Orthorhombic PdPt2AgO6 from first principles

This crystal was built from Pt3AgO6 (Cmmm) by replacing 33.3% of the Pt by Pd in an ordered pattern.

Structure relaxed by r2SCAN in the program VASP. Relaxed separately: the machine-learned potential MACE-MPA-0.

Computing times, on virtual CPUs of a shared Intel Xeon server
Method | k-points | One run
r2SCAN (VASP) | 6×6×10 | not given
r2SCAN (GPAW) | 6×6×10 | 9.8 min on 8 CPUs
OFR2 (VASP) | 6×6×10 | not given
rSCAN (VASP) | 6×6×10 | not given
MACE-MPA-0 | n/a | under 1 s on 1 CPU
PBEsol+DMFT (w2dynamics) | 12×6×6 | not given
One run is the wall time to compute the 10-atom cell from scratch, at fixed geometry with those k-points, plus any analysis of its bands, orbitals and charges, which differs between methods. DMFT's k-points and times are for primitive cells, which can have fewer atoms, and one run covers its bands and all the iterations of its loop.

The density of states is a broadened average over interpolated bands, and can be 20% or more from the value at the Fermi level itself.

The crystal is orthorhombic (Cmmm). Its primitive cell in JSON:
{"lattice_angstrom": [[3.6145, -5.1713, 0.0], [3.6145, 5.1713, 0.0], [0.0, 0.0, 3.1352]], "species": ["O", "O", "O", "O", "O", "O", "Ag", "Pd", "Pt", "Pt"], "fractional": [[0.8371, 0.1629, 0.5], [0.1629, 0.8371, 0.5], [0.8331, 0.5716, 0.0], [0.1669, 0.4284, 0.0], [0.5716, 0.8331, 0.0], [0.4284, 0.1669, 0.0], [0.0, 0.0, 0.0], [0.5, 0.5, 0.0], [0.0, 0.5, 0.5], [0.5, 0.0, 0.5]]}

At 0 K, MACE-MPA-0 finds no imaginary vibration in a supercell of 20 atoms. Its r2SCAN energy of mixing from Pt3AgO6 and Pd3AgO6 in the Cmmm structure is −28 meV/atom.

Property | Method and value
Formation energy (eV/atom) | r2SCAN gives −0.606, MACE-MPA-0 gives −0.599
Volume per atom (Å³) | r2SCAN gives 11.72, MACE-MPA-0 gives 12.11
Bulk modulus (GPa) | MACE-MPA-0 gives 150
Density of states within 0.4 eV of E_F (states/eV per atom) | r2SCAN gives 0.34

It has no band gap in r2SCAN, and the states at the Fermi level are mainly O p and Ag d. Dynamical mean-field theory (PBEsol+DMFT in w2dynamics; U = 5.2 eV and J = 0.7 eV on Pd d; a static U of 8 eV on O p) describes the paramagnet at 600 K. Such results depend on U and J, and some true Mott insulators stay metals. The paramagnet is a Fermi liquid. It has a mass enhancement of 1.0 and no large unscreened d moment.